Monoclinic Hg2Cd3Se3Te2 from first principles

Hg2Cd3Se3Te2 was built from Hg2Zn3Se3Te2 (Cm; itself made from ZnSe by substitution) by replacing Zn by Cd.

The geometry is from HSE06 (VASP, 450 eV cutoff) under symmetry constraints. Values from r2SCAN (VASP) and the machine-learned potential MACE-MPA-0 follow a separate relaxation.

Computing times, on virtual CPUs of a shared Intel Xeon server
Method | k-points | One run
HSE06 (VASP) | 3×3×3 | 5.8 min on 16 CPUs
r2SCAN (VASP) | 6×6×6 | 4.2 min on 12 CPUs
TM (VASP) | 6×6×6 | 4.7 min on 8 CPUs
MACE-MPA-0 | n/a | under 1 s on 1 CPU
One run is the wall time to compute the 10-atom cell from scratch, at fixed geometry with those k-points, plus any analysis of its bands, orbitals and charges, which differs between methods. Semilocal runs correct the energies, forces and stresses of HSE06 (VASP) for a coarse k-mesh, and a single run's time leaves them out.

Spin-orbit coupling is left out of the properties listed below, though the crystal holds Hg and Te. The HSE06 k-mesh is coarse, which can put its gap about 0.1 eV off.

Property | Method and value
Band gap (eV) | HSE06 gives 0.65, r2SCAN gives 0.21
Formation energy (eV/atom) | HSE06 gives −0.518, r2SCAN gives −0.481, MACE-MPA-0 gives −0.420
Volume per atom (Å³) | HSE06 gives 31.58, r2SCAN gives 31.56, MACE-MPA-0 gives 32.98
Bulk modulus (GPa) | MACE-MPA-0 gives 36

In HSE06 the valence edge is mainly Te p and Se p; the conduction edge is mainly Hg s, Cd s and Se s.

At 0 K, MACE-MPA-0 finds no imaginary vibration in a supercell of 40 atoms.

The crystal is monoclinic (Cm). Its primitive cell in JSON:
{"lattice_angstrom": [[0.0, -4.4773, 0.0], [-7.4187, 2.2387, 0.0059], [-2.0157, 2.2387, -9.5049]], "species": ["Cd", "Cd", "Cd", "Se", "Se", "Se", "Te", "Te", "Hg", "Hg"], "fractional": [[0.9935, 0.9884, 0.9986], [0.2082, 0.6119, 0.8046], [0.8089, 0.4175, 0.2003], [0.7994, 0.6495, 0.9493], [0.1987, 0.8429, 0.5544], [0.3991, 0.454, 0.3442], [0.9985, 0.2531, 0.7438], [0.6039, 0.05, 0.1578], [0.3897, 0.1956, 0.5837], [0.6002, 0.787, 0.4133]]}